Relaxed structures from a DFT study of Ge on Y's site in YF3 (Pnma)

They can include metastable forms and reference structures, such as a clean host or a free molecule. Learned potentials proposed many of the starting structures, and made any amorphous part.

A periodic cell (F144GeY47, atomic moments summing to 0.9 μB), relaxed in r2SCAN:
192
Lattice="0 -13.7217 0 12.7464 -6.8609 0 0 -6.8609 13.1298" pbc="T T T"
Ge 0.887 -12.201 0.005
Y 7.167 -12.001 0.29
Y 0.836 -5.158 0.274
Y 7.219 -5.144 0.286
F 3.31 -15.425 0.361
F 9.685 -15.431 0.379
F 3.335 -8.559 0.376
F 9.706 -8.574 0.381
F 11.841 -20.107 0.516
F 11.673 -17.58 0.527
F 5.236 -13.262 0.51
F 11.69 -13.29 0.525
F 5.249 -10.737 0.513
F 11.693 -10.725 0.512
F 5.318 -6.423 0.516
F 5.315 -3.857 0.521
F 2.091 -13.266 1.604
F 8.511 -17.578 1.662
F 8.486 -13.281 1.664
F 2.191 -10.693 1.671
F 8.495 -10.716 1.662
F 2.13 -6.424 1.665
F 8.522 -6.423 1.662
F 2.129 -3.861 1.653
F 6.493 -15.413 1.804
F 0.131 -8.56 1.83
F 6.517 -8.576 1.795
F 0.144 -1.72 1.782
Y 10.455 -18.841 1.915
Y 10.384 -12.008 1.906
Y 4.021 -5.146 1.912
Y 3.966 -11.981 1.97
Y 2.335 -15.425 2.445
Y 2.343 -8.603 2.446
Y 8.719 -15.43 2.456
Y 8.726 -8.566 2.46
F 6.216 -12.002 2.565
F 12.599 -12 2.566
F 6.236 -5.142 2.564
F 4.232 -16.707 2.702
F 10.601 -16.692 2.73
F 4.202 -14.139 2.719
F 10.598 -14.14 2.72
F 10.614 -9.859 2.707
F 4.272 -9.846 2.738
F 4.238 -7.291 2.711
F 10.636 -7.304 2.68
F 12.467 -18.854 2.781
F 7.428 -16.705 3.847
F 1.055 -14.15 3.846
F 7.435 -7.29 3.848
F 1.053 -2.993 3.84
F 7.423 -14.146 3.854
F 1.057 -9.85 3.882
F 7.43 -9.851 3.854
F 1.062 -7.288 3.859
F 9.432 -18.863 3.998
F 3.039 -12.002 4.032
F 9.414 -11.999 3.992
F 3.054 -5.138 3.991
Y 5.529 -15.429 4.101
Y 11.915 -15.437 4.106
Y 5.539 -8.567 4.107
Y 11.913 -8.565 4.106
Y 7.234 -18.859 4.631
Y 7.207 -12 4.643
Y 0.837 -5.143 4.629
Y 0.807 -11.998 4.671
F 3.328 -15.437 4.764
F 9.703 -15.418 4.782
F 3.336 -8.572 4.77
F 9.707 -8.572 4.764
F 5.332 -17.579 4.888
F 5.315 -13.283 4.898
F 11.691 -13.286 4.902
F 5.327 -10.722 4.914
F 11.691 -10.717 4.901
F 5.337 -6.419 4.892
F 11.678 -20.177 4.964
F 11.675 -17.549 4.973
F 8.508 -20.149 6.043
F 2.129 -17.588 6.037
F 8.506 -17.578 6.043
F 8.506 -13.28 6.047
F 8.509 -10.719 6.044
F 2.129 -6.415 6.044
F 2.128 -13.289 6.056
F 2.129 -10.722 6.069
F 0.14 -15.434 6.178
F 6.516 -15.429 6.181
F 0.133 -8.572 6.194
F 6.523 -8.573 6.187
Y 4.037 -18.864 6.26
Y 10.393 -18.864 6.308
Y 4.021 -12.004 6.301
Y 10.391 -12.003 6.279
Y 2.348 -15.43 6.827
Y 8.725 -15.429 6.838
Y 2.348 -8.578 6.819
Y 8.732 -8.575 6.841
F 6.238 -18.863 6.949
F 12.597 -12.005 6.935
F 12.6 -18.863 6.979
F 6.236 -12.009 6.954
F 10.602 -21.021 7.126
F 4.244 -16.716 7.075
F 10.595 -16.709 7.135
F 4.245 -14.15 7.089
F 10.62 -14.132 7.126
F 4.247 -9.859 7.091
F 10.625 -9.875 7.123
F 4.244 -7.293 7.078
F 7.441 -21.015 8.232
F 1.046 -16.716 8.197
F 7.437 -16.713 8.232
F 1.052 -14.157 8.237
F 7.437 -14.15 8.235
F 7.439 -9.861 8.231
F 1.048 -7.299 8.204
F 3.085 -18.869 8.34
F 1.058 -9.85 8.253
F 9.422 -18.867 8.383
F 3.051 -12.007 8.383
F 9.444 -12.001 8.391
Y 11.914 -22.296 8.501
Y 5.537 -15.434 8.472
Y 11.913 -15.436 8.498
Y 5.549 -8.579 8.467
Y 0.874 -5.145 8.937
Y 7.221 -18.865 9.02
Y 0.838 -12.011 9.036
Y 7.213 -12.005 9.025
F 3.332 -15.441 9.131
F 3.339 -8.583 9.127
F 9.707 -22.312 9.162
F 9.713 -15.415 9.171
F 5.326 -20.152 9.263
F 11.694 -20.147 9.295
F 5.324 -17.583 9.263
F 11.698 -17.579 9.303
F 5.327 -13.29 9.276
F 11.749 -13.271 9.35
F 5.326 -10.726 9.279
F 11.757 -24.469 9.351
F 2.136 -20.173 10.335
F 2.132 -17.584 10.337
F 8.506 -20.15 10.427
F 8.509 -17.584 10.424
F 2.135 -13.293 10.425
F 8.514 -13.286 10.423
F 2.138 -10.728 10.428
F 8.503 -10.728 10.428
F 6.515 -22.289 10.555
Y 4.017 -18.867 10.602
F 0.145 -15.433 10.551
F 6.513 -15.444 10.555
F 0.146 -8.558 10.583
Y 10.4 -18.876 10.692
Y 4.032 -12.021 10.673
Y 10.381 -12 10.679
Y 8.726 -22.29 11.234
Y 2.337 -15.457 11.219
Y 8.715 -15.44 11.221
Y 2.371 -8.589 11.174
F 6.21 -18.866 11.319
F 12.615 -18.858 11.335
F 6.238 -12.01 11.328
F 12.741 -25.757 11.47
F 10.612 -23.592 11.465
F 4.223 -20.991 11.455
F 10.62 -21.025 11.478
F 4.218 -16.759 11.467
F 10.613 -16.711 11.474
F 4.246 -14.173 11.452
F 10.623 -14.134 11.499
F 4.249 -9.852 11.455
F 7.419 -23.571 12.61
F 7.393 -20.999 12.615
F 2.724 -18.896 12.602
F 1.058 -16.738 12.58
F 7.402 -16.729 12.609
F 1.054 -14.165 12.614
F 7.426 -14.16 12.607
F 1.059 -9.812 12.61
F 1.085 -7.202 12.573
F 3.046 -12.006 12.741
F 9.425 -12.02 12.738
F 9.398 -18.864 12.751
Y 5.523 -22.288 12.861
Y 11.931 -22.348 12.887
Y 5.522 -15.44 12.859
Y 11.902 -15.447 12.868

A periodic cell (F72GeY23, charge +1), relaxed in r2SCAN:
96
Lattice="6.3732 -6.8609 4.3766 -6.3732 -6.8609 -4.3766 6.3732 0 -8.7532" pbc="T T T"
F 2.346 -6.538 -11.383
Y 2.387 -8.589 -10.641
F 1.088 -7.34 -9.234
F 3.061 -5.177 -9.097
Y 5.58 -8.546 -9.027
Y 5.456 -1.7 -8.968
Y 0.836 -5.192 -8.47
F 3.389 -8.593 -8.38
F 5.773 -11.076 -8.273
F 5.306 -3.865 -8.283
F 5.369 -6.418 -8.24
F -1.046 -6.499 -8.149
F 8.157 -11.072 -7.344
F 2.155 -10.759 -7.075
F 2.146 -6.449 -7.062
F 8.499 -6.406 -7.11
F 2.104 -3.887 -7.071
F 8.55 -3.852 -7.103
F 6.551 -8.612 -7.022
F 0.139 -8.595 -6.936
F 6.513 -1.712 -6.927
Y 4.062 -12.083 -6.829
Y 4.029 -5.155 -6.824
Y 2.369 -8.596 -6.328
Y 8.693 -8.54 -6.305
Y 2.316 -1.752 -6.298
F 4.324 -9.878 -6.165
F -0.17 -5.142 -6.165
F 6.253 -5.117 -6.208
F 4.278 -7.307 -6.069
F 4.24 -3.01 -6.071
F 6.061 -12.152 -5.954
F -2.181 -7.257 -5.987
F 4.161 -0.483 -5.942
F 7.44 -9.925 -5.01
F 1.064 -9.857 -4.931
F 1.059 -7.301 -4.893
F 7.412 -7.299 -4.941
F 1.004 -2.991 -4.853
F 7.455 -3.016 -4.892
F 3.09 -12.038 -4.753
F 3.039 -5.119 -4.751
F 9.414 -5.119 -4.798
Y -0.826 -8.572 -4.654
Y 5.556 -8.602 -4.682
Y 5.551 -1.738 -4.66
F -5.461 -6.64 -4.573
Y 0.876 -12.003 -4.192
F 3.36 -8.594 -4.059
Y 7.224 -5.151 -4.112
Y 0.82 -5.149 -4.119
F -3.025 -8.605 -3.986
F 9.62 -8.645 -4.024
F 5.316 -6.443 -3.857
F 5.327 -3.876 -3.869
F 3.327 -1.79 -3.943
F -1.013 -10.734 -3.809
F 5.325 -10.714 -3.843
F 11.352 -6.615 -3.817
F -1.083 -6.413 -3.846
F -1.112 -3.878 -3.81
F 2.173 -10.695 -2.809
F 2.095 -13.317 -2.719
F 8.491 -6.457 -2.723
F 2.158 -6.421 -2.74
F 2.096 -3.865 -2.659
F 0.185 -8.595 -2.578
F 6.518 -8.603 -2.613
Y 4.032 -12.012 -2.544
Y 4.028 -5.135 -2.486
Y -2.332 -5.219 -2.364
F 0.133 -1.627 -2.437
Y 2.406 -8.538 -2.02
Y 2.382 -1.726 -1.923
F -0.114 -5.139 -1.79
F 6.226 -5.148 -1.819
F 0.09 -11.858 -1.739
F -2.309 -3.056 -1.698
F 4.256 -3.003 -1.661
F -2.051 -9.929 -1.565
F 4.237 -9.859 -1.649
F -1.99 -7.35 -1.647
F 4.262 -7.281 -1.618
F 2.769 -11.913 -0.574
F 1.148 -9.906 -0.607
F 1.097 -7.316 -0.55
F 7.4 -7.319 -0.531
F 3.068 -5.136 -0.381
F 1.061 -2.826 -0.444
Y 5.506 -8.584 -0.206
Ge 1.007 -11.708 -0.132
Y 0.857 -5.103 0.265
F 3.291 -8.626 0.401
F 5.381 -6.404 0.609
Y 4.014 -5.142 1.912
F 4.217 -7.318 2.662

A periodic cell (F72GeY23, charge +1), relaxed in r2SCAN:
96
Lattice="6.3732 -6.8609 4.3766 -6.3732 -6.8609 -4.3766 6.3732 0 -8.7532" pbc="T T T"
F 1.838 -6.275 -11.684
Y 2.336 -8.614 -10.671
F 1.067 -7.29 -9.322
F 2.957 -5.142 -9.201
Y 5.578 -8.539 -9.032
Y 5.597 -1.749 -9.039
F 3.373 -8.604 -8.358
Y 0.799 -5.142 -8.41
F 5.303 -6.413 -8.274
F 5.308 -3.879 -8.272
F -1.087 -6.472 -8.172
F 5.797 -13.14 -8.113
F 5.751 -10.811 -8.108
F 8.206 -10.821 -7.276
F 2.148 -10.739 -7.064
F 2.148 -6.433 -7.096
F 2.151 -3.857 -7.093
F 8.558 -3.89 -7.05
F 0.139 -8.56 -6.973
F 6.542 -8.493 -6.965
F 8.561 -6.401 -7.045
F 6.54 -1.791 -6.97
Y 4.097 -12.004 -6.829
Y 4.036 -5.146 -6.816
Y 2.355 -8.568 -6.308
Y 8.713 -8.53 -6.277
Y 2.355 -1.724 -6.31
F -0.185 -5.148 -6.174
F 6.263 -5.147 -6.202
F 4.287 -9.847 -6.11
F 4.258 -7.285 -6.051
F 4.26 -3.006 -6.053
F 4.298 -0.442 -6.125
F -2.217 -7.273 -6
F 6.084 -11.989 -5.909
F 7.441 -9.85 -4.929
F 1.027 -9.829 -4.947
F 1.01 -7.276 -4.903
F 7.455 -7.272 -4.875
F 1.012 -3.019 -4.906
F 7.457 -3.012 -4.884
F 3.117 -12.009 -4.792
F 3.024 -5.15 -4.768
Y 5.543 -8.577 -4.663
F 9.578 -5.148 -4.677
Y 5.547 -1.714 -4.666
Y -0.863 -8.566 -4.648
Y 0.902 -12.007 -4.241
Y 0.784 -5.148 -4.102
Y 7.227 -5.142 -4.088
F 3.323 -8.568 -4.035
F 9.747 -8.544 -3.987
F 3.327 -1.716 -4.05
F -3.019 -8.603 -3.916
F -1.168 -6.403 -3.869
F 5.322 -6.425 -3.859
F -1.169 -3.899 -3.871
F 5.323 -3.865 -3.861
F 5.284 -10.679 -3.787
F -0.942 -10.746 -3.722
F 2.113 -13.306 -2.824
F 2.114 -10.705 -2.829
F 2.117 -6.42 -2.725
F 8.521 -6.411 -2.683
F 2.124 -3.877 -2.736
F 6.509 -8.59 -2.592
F 0.084 -8.48 -2.566
F 0.081 -1.83 -2.582
Y 3.967 -12.008 -2.507
Y 4.004 -5.148 -2.486
Y -2.409 -5.146 -2.428
Y 2.331 -8.569 -1.978
Y 2.332 -1.733 -1.986
F -0.2 -5.154 -1.818
F 6.218 -5.147 -1.836
F -2.27 -7.259 -1.677
F -2.262 -3.03 -1.677
F -2.079 -9.897 -1.564
F 4.153 -9.885 -1.62
F 4.23 -7.29 -1.637
F 4.234 -3.008 -1.638
F 0.111 -12.002 -1.408
F 1.083 -9.803 -0.606
F 7.401 -7.326 -0.567
F 1.09 -0.559 -0.619
F 2.558 -11.986 -0.51
F 1.09 -7.26 -0.522
F 1.091 -3.067 -0.536
F 3.099 -5.15 -0.359
Y 5.51 -8.594 -0.274
Ge 0.875 -11.941 0.257
Y 0.858 -5.153 0.281
F 3.347 -8.555 0.46
F 5.432 -6.41 0.655
Y 4.072 -5.144 1.944
F 4.303 -7.25 2.816

A periodic cell (F72GeY23, charge +1), relaxed in HSE06:
96
Lattice="6.3732 -6.8609 4.3766 -6.3732 -6.8609 -4.3766 6.3732 0 -8.7532" pbc="T T T"
F 1.684 -6.172 -11.643
Y 2.382 -8.669 -10.585
F 1.079 -7.316 -9.309
Y 5.629 -8.471 -9.073
F 3.002 -5.131 -9.125
Y 5.546 -1.805 -8.996
F 3.379 -8.605 -8.372
Y 0.793 -5.153 -8.42
F 5.334 -6.393 -8.269
F 5.586 -13.351 -8.176
F 5.348 -3.891 -8.219
F 6.153 -11.093 -8.072
F -1.092 -6.499 -8.124
F 2.143 -10.76 -7.061
F 8.689 -10.618 -7.118
F 2.133 -6.445 -7.089
F 8.554 -6.398 -7.064
F 2.131 -3.874 -7.078
F 0.137 -8.569 -6.987
F 6.541 -8.524 -7.005
F 8.59 -3.889 -7.047
F 6.589 -1.79 -6.955
Y 4.073 -12.04 -6.819
Y 4.024 -5.161 -6.816
Y 2.345 -8.579 -6.324
Y 8.742 -8.59 -6.322
Y 2.337 -1.747 -6.327
F 4.324 -9.876 -6.198
F 6.256 -5.155 -6.186
F -0.211 -5.127 -6.176
F 4.247 -7.303 -6.072
F 4.252 -3.013 -6.053
F 4.253 -0.474 -6.086
F -2.274 -7.248 -5.968
F 5.984 -12.101 -5.84
F 0.995 -9.818 -4.963
F -5.283 -7.282 -4.967
F 7.402 -9.88 -4.936
F 0.978 -7.269 -4.925
F 7.452 -7.307 -4.909
F 1.018 -3.004 -4.901
F 7.452 -3.041 -4.87
F 3.091 -12.013 -4.807
F 3.02 -5.142 -4.782
Y 5.554 -8.59 -4.699
F 9.593 -5.134 -4.677
Y 5.552 -1.725 -4.666
Y -0.892 -8.535 -4.64
Y 0.879 -11.995 -4.266
F 3.324 -8.607 -4.098
Y 7.228 -5.178 -4.106
Y 0.778 -5.141 -4.118
F 9.735 -8.598 -3.977
F 3.339 -1.739 -4.032
F -3.034 -8.565 -3.86
F 5.329 -6.434 -3.884
F -1.187 -6.344 -3.866
F -1.131 -3.855 -3.861
F 5.328 -3.874 -3.859
F 5.264 -10.686 -3.799
F -0.964 -10.739 -3.736
F 2.098 -10.711 -2.857
F 2.104 -13.303 -2.842
F 2.139 -6.415 -2.782
F 8.528 -6.436 -2.72
F 2.13 -3.877 -2.741
F 6.506 -8.602 -2.61
F 0.069 -8.416 -2.616
F 0.152 -1.736 -2.587
Y 3.96 -11.994 -2.535
Y 4.011 -5.153 -2.507
Y -2.366 -5.059 -2.364
Y 2.332 -8.547 -2.016
Y 2.34 -1.747 -2.042
F 6.21 -5.156 -1.851
F -0.152 -5.103 -1.812
F 4.238 -7.294 -1.69
F -2.305 -7.223 -1.676
F 4.127 -9.893 -1.619
F -2.064 -2.972 -1.613
F 4.215 -2.983 -1.636
F -0.027 -12.116 -1.534
F -2.018 -9.922 -1.513
F 1.077 -9.611 -0.663
F 7.409 -7.316 -0.597
F 1.101 -7.163 -0.577
F 2.381 -11.956 -0.547
F 1.099 -2.976 -0.527
F 3.09 -5.133 -0.39
Y 5.513 -8.576 -0.293
Ge 0.773 -12.424 0.056
Y 0.885 -5.125 0.279
F 3.416 -8.46 0.445
F 5.415 -6.397 0.589
Y 4.062 -5.179 1.926
F 4.293 -7.272 2.801

A periodic cell (F72GeY23, net moment 1 μB), relaxed in HSE06:
96
Lattice="6.3732 -6.8609 4.3766 -6.3732 -6.8609 -4.3766 6.3732 0 -8.7532" pbc="T T T"
F 2.142 -6.415 -11.531
Y 2.361 -8.563 -10.678
F 1.057 -7.292 -9.301
F 3.044 -5.145 -9.101
Y 5.557 -8.63 -8.996
Y 5.535 -1.731 -9.005
Y 0.822 -5.141 -8.469
F 3.337 -8.582 -8.357
F 5.495 -13.251 -8.234
F 5.302 -10.706 -8.225
F -1.058 -6.457 -8.183
F 5.335 -6.426 -8.219
F 5.348 -3.875 -8.216
F 2.146 -10.731 -7.108
F 8.627 -10.69 -7.082
F 2.13 -6.427 -7.088
F 8.525 -6.423 -7.108
F 2.138 -3.862 -7.08
F 8.515 -3.875 -7.116
F 0.145 -8.568 -6.982
F 6.546 -1.722 -6.982
Y 4.1 -11.98 -6.873
F 6.527 -8.563 -6.94
Y 4.026 -5.154 -6.822
Y 2.347 -8.568 -6.315
Y 8.726 -8.609 -6.314
Y 2.354 -1.718 -6.317
F 6.232 -5.154 -6.171
F -0.19 -5.144 -6.159
F 4.259 -0.453 -6.071
F 6.088 -11.993 -5.967
F 4.223 -9.834 -6.022
F -2.182 -7.282 -6.018
F 4.231 -7.284 -6.029
F 4.246 -3.007 -6.039
F 1.029 -9.842 -4.958
F 7.431 -9.853 -4.894
F 1.01 -7.283 -4.913
F 7.442 -7.3 -4.91
F -5.272 -7.218 -4.947
F 1.026 -3.005 -4.899
F 7.433 -2.998 -4.929
F 3.088 -12.011 -4.805
F 9.431 -5.158 -4.793
F 3.024 -5.149 -4.761
Y 5.542 -8.574 -4.658
Y 5.553 -1.716 -4.669
Y -0.851 -8.566 -4.637
Y 0.889 -12.009 -4.234
Y 0.798 -5.151 -4.104
Y 7.234 -5.152 -4.123
F -3.035 -8.596 -3.985
F 3.334 -8.559 -3.978
F 9.739 -8.574 -3.97
F 3.346 -1.734 -4.006
F 5.336 -6.43 -3.854
F 5.334 -3.869 -3.855
F -0.977 -10.755 -3.782
F 5.313 -10.695 -3.796
F -1.124 -6.402 -3.846
F -1.106 -3.877 -3.835
F 2.138 -13.319 -2.824
F 2.129 -10.723 -2.821
F 2.128 -6.425 -2.726
F 8.531 -6.418 -2.726
F 2.138 -3.872 -2.727
F 6.516 -8.588 -2.587
F 0.14 -8.548 -2.61
F 0.167 -1.706 -2.58
Y 4.001 -12.007 -2.534
Y 4.017 -5.163 -2.494
Y -2.379 -5.136 -2.375
Y 2.372 -1.743 -1.979
Y 2.328 -8.587 -1.928
F 6.216 -5.153 -1.824
F -0.138 -5.137 -1.801
F -2.138 -9.871 -1.673
F 4.248 -3.009 -1.65
F 0.005 -12.041 -1.64
F 4.18 -9.892 -1.618
F -2.148 -7.302 -1.634
F 4.242 -7.298 -1.647
F -2.083 -2.975 -1.615
F 2.694 -12.038 -0.562
F 1.059 -9.839 -0.572
F 7.412 -7.312 -0.579
F 1.052 -7.294 -0.535
F 1.06 -2.954 -0.54
F 3.062 -5.146 -0.399
Y 5.526 -8.586 -0.269
Ge 0.9 -12.243 -0.029
Y 0.843 -5.159 0.258
F 3.372 -8.531 0.416
F 5.391 -6.405 0.59
Y 4.005 -5.148 1.906
F 4.256 -7.272 2.752

A periodic cell (F72GeY23, charge -1), relaxed in HSE06:
96
Lattice="6.3732 -6.8609 4.3766 -6.3732 -6.8609 -4.3766 6.3732 0 -8.7532" pbc="T T T"
F 2.194 -6.449 -11.452
Y 2.361 -8.562 -10.674
F 1.056 -7.3 -9.269
F 3.052 -5.146 -9.119
Y 5.544 -8.615 -8.999
Y 5.545 -1.678 -8.999
Y 0.837 -5.145 -8.473
F 3.328 -8.563 -8.353
F 5.239 -10.674 -8.212
F -1.037 -6.449 -8.166
F 5.333 -6.429 -8.198
F 5.333 -3.862 -8.198
F 2.165 -10.727 -7.102
F 8.57 -10.703 -7.075
F 2.145 -6.427 -7.084
F 8.515 -6.432 -7.114
F 2.146 -3.864 -7.084
F 8.515 -3.86 -7.114
F 0.158 -8.59 -6.948
F 6.524 -8.563 -6.93
F 6.525 -1.728 -6.931
Y 4.096 -12.005 -6.849
Y 4.032 -5.146 -6.833
Y 2.362 -8.585 -6.292
Y 8.733 -8.592 -6.299
Y 2.36 -1.708 -6.292
F -0.141 -5.146 -6.152
F 6.23 -5.146 -6.156
F 6.126 -12.007 -6.002
F 4.233 -9.839 -5.993
F -2.136 -7.303 -6.018
F 4.238 -7.29 -6.018
F 4.238 -3.002 -6.018
F 4.234 -0.453 -5.994
F 1.059 -9.863 -4.91
F 7.429 -9.852 -4.892
F 1.057 -7.296 -4.913
F 7.434 -7.296 -4.903
F 1.057 -2.995 -4.913
F 7.433 -2.996 -4.904
F 3.052 -12.007 -4.754
F -3.265 -5.147 -4.761
F 3.045 -5.146 -4.763
F 9.377 -5.146 -4.818
Y -0.83 -8.579 -4.647
Y 5.547 -8.577 -4.643
Y 5.548 -1.716 -4.642
Y 0.836 -12.006 -4.086
Y 0.837 -5.146 -4.098
Y 7.232 -5.145 -4.099
F -3.023 -8.591 -3.986
F 3.34 -8.565 -3.973
F 9.702 -8.589 -3.976
F 3.34 -1.726 -3.973
F -1.069 -10.721 -3.888
F 5.336 -10.703 -3.789
F 11.615 -6.479 -3.835
F -1.033 -6.431 -3.834
F 5.336 -6.425 -3.841
F -1.033 -3.86 -3.834
F 5.336 -3.867 -3.841
F 2.157 -13.292 -2.721
F 2.156 -10.722 -2.72
F 2.144 -6.422 -2.725
F 8.538 -6.425 -2.725
F 2.144 -3.869 -2.725
F 0.166 -8.581 -2.612
F 6.531 -8.562 -2.572
F 0.166 -1.709 -2.612
Y 4.029 -12.006 -2.459
Y -2.357 -5.145 -2.453
Y 4.035 -5.146 -2.456
F -0.142 -12.008 -1.929
Y 2.344 -8.575 -1.912
Y 2.345 -1.718 -1.912
F -0.145 -5.145 -1.792
F 6.237 -5.146 -1.8
F -2.137 -9.85 -1.676
F 4.237 -7.297 -1.67
F 4.237 -2.995 -1.671
F 4.237 -9.85 -1.64
F -2.104 -7.305 -1.636
F -2.103 -2.986 -1.635
F 1.065 -9.795 -0.54
F 1.04 -7.277 -0.546
F 7.432 -7.29 -0.533
F 1.04 -3.013 -0.546
F 1.066 -0.493 -0.539
F 3.032 -5.146 -0.411
Y 5.543 -8.575 -0.272
Ge 0.979 -12.012 0.157
Y 0.835 -5.145 0.27
F 3.351 -8.56 0.391
F 5.304 -6.432 0.488
Y 4.038 -5.145 1.92
F 4.236 -7.303 2.702

A periodic cell (F72GeY23, charge -2, net moment 1 μB), relaxed in HSE06:
96
Lattice="6.3732 -6.8609 4.3766 -6.3732 -6.8609 -4.3766 6.3732 0 -8.7532" pbc="T T T"
F 2.262 -6.471 -11.463
Y 2.345 -8.533 -10.692
F 1.026 -7.284 -9.279
F 3.043 -5.146 -9.102
Y 5.513 -8.609 -8.999
Y 5.514 -1.684 -8.999
Y 0.818 -5.145 -8.46
F 3.271 -8.513 -8.382
F 5.016 -10.565 -8.213
F 5.316 -6.429 -8.188
F 5.315 -3.863 -8.187
F -1.049 -6.458 -8.113
F 2.165 -10.724 -7.132
F 8.635 -10.682 -7.087
F 2.135 -6.428 -7.083
F 8.482 -6.444 -7.13
F 2.136 -3.864 -7.083
F 8.482 -3.848 -7.13
F 0.158 -8.598 -6.951
Y 4.106 -12.005 -6.862
F 6.496 -8.562 -6.923
F 6.496 -1.729 -6.923
Y 4.012 -5.146 -6.845
Y 2.361 -8.593 -6.309
Y 8.718 -8.621 -6.316
Y 2.36 -1.7 -6.309
F 6.21 -5.146 -6.158
F -0.108 -5.146 -6.136
F -2.122 -7.328 -5.993
F 4.226 -7.29 -6.02
F 4.226 -3.001 -6.02
F 6.037 -12.007 -5.904
F 4.202 -9.832 -5.942
F 4.202 -0.46 -5.942
F 1.067 -9.876 -4.929
F 7.399 -9.869 -4.902
F 1.103 -7.318 -4.932
F 7.415 -7.306 -4.912
F 9.313 -5.146 -4.893
F 1.103 -2.974 -4.932
F 7.415 -2.986 -4.912
F 3.013 -12.007 -4.791
F 3.064 -5.146 -4.764
F -2.699 -5.146 -4.651
Y -0.809 -8.583 -4.64
Y 5.534 -8.582 -4.634
Y 5.535 -1.711 -4.634
Y 0.848 -12.006 -4.082
Y 0.871 -5.146 -4.102
Y 7.23 -5.145 -4.114
F -3.025 -8.609 -4.003
F 9.645 -8.639 -4.006
F -1.068 -10.724 -3.917
F 3.35 -8.544 -3.939
F 3.35 -1.747 -3.939
F 11.389 -6.588 -3.837
F 5.333 -6.423 -3.842
F 5.333 -3.869 -3.842
F 5.324 -10.695 -3.737
F -0.873 -6.503 -3.741
F -0.873 -3.789 -3.741
F 8.538 -6.428 -2.756
F 2.178 -13.312 -2.736
F 2.178 -10.702 -2.736
F 2.159 -6.419 -2.719
F 2.158 -3.873 -2.719
F 0.199 -8.632 -2.627
F 6.531 -8.554 -2.575
F 0.199 -1.659 -2.627
Y -2.328 -5.146 -2.469
Y 4.028 -12.006 -2.39
Y 4.047 -5.146 -2.447
F -0.217 -12.007 -1.97
Y 2.348 -8.572 -1.883
Y 2.347 -1.72 -1.883
F 6.251 -5.146 -1.808
F -2.161 -9.831 -1.73
F 4.25 -7.284 -1.669
F -0.134 -5.146 -1.745
F 4.25 -3.008 -1.669
F 4.251 -9.824 -1.616
F -2.08 -7.311 -1.632
F -2.08 -2.981 -1.632
F 1.023 -7.256 -0.559
F 7.44 -7.276 -0.552
F 1.023 -3.036 -0.559
F 1.017 -9.735 -0.514
F 1.017 -0.556 -0.514
F 3.034 -5.146 -0.398
Y 5.564 -8.571 -0.264
Ge 1.019 -12.007 -0.045
Y 0.817 -5.145 0.277
F 3.348 -8.543 0.374
F 5.305 -6.429 0.459
Y 4.001 -5.145 1.886
F 4.212 -7.321 2.647

A periodic cell (F72GeY23, charge -3), relaxed in HSE06:
96
Lattice="6.3732 -6.8609 4.3766 -6.3732 -6.8609 -4.3766 6.3732 0 -8.7532" pbc="T T T"
F 2.342 -6.502 -11.366
Y 2.37 -8.524 -10.65
F 0.991 -7.262 -9.247
Y 5.551 -8.63 -8.976
F 3.029 -5.14 -9.012
Y 5.551 -1.652 -8.976
F 3.259 -8.502 -8.391
Y 0.68 -5.141 -8.37
F 5.014 -10.548 -8.196
F 5.326 -6.423 -8.176
F 5.327 -3.859 -8.175
F -1.139 -6.476 -8.08
F 2.148 -10.7 -7.188
F 2.094 -6.42 -7.057
F 8.495 -6.434 -7.112
F 2.094 -3.862 -7.057
F 8.494 -3.846 -7.113
F 8.716 -10.64 -6.99
F 0.126 -8.562 -6.972
Y 4.1 -12.002 -6.886
F 6.516 -8.57 -6.918
Y 3.986 -5.141 -6.856
F 6.516 -1.712 -6.917
Y 2.337 -8.584 -6.329
Y 8.742 -8.618 -6.274
Y 2.336 -1.696 -6.329
F 6.21 -5.141 -6.162
F 4.216 -7.281 -6.05
F -0.152 -5.141 -6.091
F 4.216 -3 -6.051
F 4.174 -9.812 -5.955
F 4.173 -0.469 -5.955
F 5.994 -12.002 -5.867
F -2.19 -7.318 -5.912
F 2.909 -12.001 -4.972
F 1 -9.864 -5.019
F 7.364 -9.881 -4.871
F 1.099 -7.328 -4.934
F 7.395 -7.308 -4.921
F 9.322 -5.141 -4.901
F 1.098 -2.954 -4.934
F 7.395 -2.974 -4.921
F 3.059 -5.141 -4.767
Y -0.827 -8.576 -4.623
Y 5.511 -8.596 -4.637
Y 5.511 -1.684 -4.637
F -2.526 -5.142 -4.4
Y 0.85 -12.002 -4.157
Y 0.857 -5.141 -4.11
Y 7.221 -5.141 -4.13
F -3.008 -8.642 -3.951
F 9.632 -8.64 -4.015
F 3.347 -8.475 -3.967
F 3.346 -1.807 -3.968
F -1.091 -10.722 -3.947
F 5.319 -6.417 -3.86
F 5.319 -3.865 -3.86
F 11.387 -6.595 -3.82
F 5.234 -10.666 -3.704
F -0.794 -6.545 -3.653
F -0.795 -3.736 -3.652
F 2.195 -13.423 -2.965
F 2.196 -10.58 -2.965
F 8.522 -6.442 -2.812
F 2.15 -6.405 -2.727
F 2.15 -3.877 -2.727
F 0.201 -8.671 -2.63
F 6.5 -8.581 -2.596
F 0.201 -1.611 -2.63
Y 4.037 -5.141 -2.467
Y -2.3 -5.141 -2.304
Y 3.798 -12.002 -2.172
F -0.175 -12.001 -2.07
Y 2.344 -8.547 -1.922
F 6.236 -5.14 -1.854
Y 2.345 -1.734 -1.922
F -2.135 -9.851 -1.711
F 4.242 -7.281 -1.685
F -0.106 -5.141 -1.69
F 4.242 -3.001 -1.685
F -2.017 -7.338 -1.581
F -2.017 -2.944 -1.581
F 4.183 -9.825 -1.536
F 7.373 -7.278 -0.643
F 1.035 -7.246 -0.556
F 1.034 -3.036 -0.557
F 1.08 -9.703 -0.538
F 1.08 -0.58 -0.538
Ge 1.262 -12.002 -0.357
F 3.025 -5.141 -0.409
Y 5.545 -8.566 -0.246
Y 0.827 -5.141 0.309
F 3.365 -8.5 0.426
F 5.282 -6.42 0.429
Y 4.019 -5.141 1.878
F 4.238 -7.292 2.665
